Relaxed structures: HoBi

In HoBi, every Bi atom was replaced by P, As or Sb. Each began in the structure of HoBi, and the atoms and the lattice relaxed within its symmetry.

HoP (Fm-3m), spin-polarized, not the ground state, relaxed in PBEsol (VASP):
{"group": "Fm-3m", "cell": {"a": 5.546}, "sites": [["Ho", "4a", 0, 0, 0], ["P", "4b", 0, 0, 0.5]]}

HoP (Fm-3m), spin-polarized, not the ground state, relaxed in r2SCAN (VASP):
{"group": "Fm-3m", "cell": {"a": 5.641}, "sites": [["Ho", "4a", 0, 0, 0], ["P", "4b", 0, 0, 0.5]]}

HoAs (Fm-3m), spin-polarized, not the ground state, relaxed in PBEsol (VASP):
{"group": "Fm-3m", "cell": {"a": 5.725}, "sites": [["As", "4b", 0, 0, 0.5], ["Ho", "4a", 0, 0, 0]]}

HoAs (Fm-3m), spin-polarized, not the ground state, relaxed in r2SCAN (VASP):
{"group": "Fm-3m", "cell": {"a": 5.791}, "sites": [["As", "4b", 0, 0, 0.5], ["Ho", "4a", 0, 0, 0]]}

HoSb (Fm-3m), spin-polarized, relaxed in r2SCAN (VASP):
{"group": "Fm-3m", "cell": {"a": 6.2}, "sites": [["Ho", "4a", 0, 0, 0], ["Sb", "4b", 0, 0, 0.5]]}

HoSb (Fm-3m), held on the lattice of HoBi, spin-polarized, relaxed in PBEsol (VASP):
{"group": "Fm-3m", "cell": {"a": 6.263}, "sites": [["Ho", "4a", 0, 0, 0], ["Sb", "4b", 0, 0, 0.5]]}

HoSb (Fm-3m), held on the lattice of HoBi, spin-polarized, relaxed in r2SCAN (VASP):
{"group": "Fm-3m", "cell": {"a": 6.328}, "sites": [["Ho", "4a", 0, 0, 0], ["Sb", "4b", 0, 0, 0.5]]}
